Relaxed structures: HfWO5

In HfWO5 at 20 GPa, every Hf atom was replaced by Ti, V or Nb. Each began in the structure of HfWO5, and the atoms and the lattice relaxed at 20 GPa within its symmetry.

HfWO5 (I4mm), at 20 GPa, relaxed in PBEsol:
{"group": "I4mm", "cell": {"a": 5.195, "c": 7.088}, "sites": [["Hf", "2a", 0, 0, 0.3005], ["O", "2a", 0, 0, 0.0225], ["O", "8c", 0.2428, 0.2428, 0.7232], ["W", "2a", 0, 0, 0.7844]]}

VWO5 (I4mm), at 20 GPa, relaxed in PBEsol:
{"group": "I4mm", "cell": {"a": 5.059, "c": 7.74}, "sites": [["O", "2a", 0, 0, 0.0049], ["O", "8c", 0.2461, 0.2461, 0.2479], ["V", "2a", 0, 0, 0.2231], ["W", "2a", 0, 0, 0.7803]]}

NbWO5 (I4mm), at 20 GPa, relaxed in PBEsol:
{"group": "I4mm", "cell": {"a": 5.226, "c": 6.859}, "sites": [["Nb", "2a", 0, 0, 0.2914], ["O", "2a", 0, 0, 0.0094], ["O", "8c", 0.2495, 0.2495, 0.7351], ["W", "2a", 0, 0, 0.7588]]}
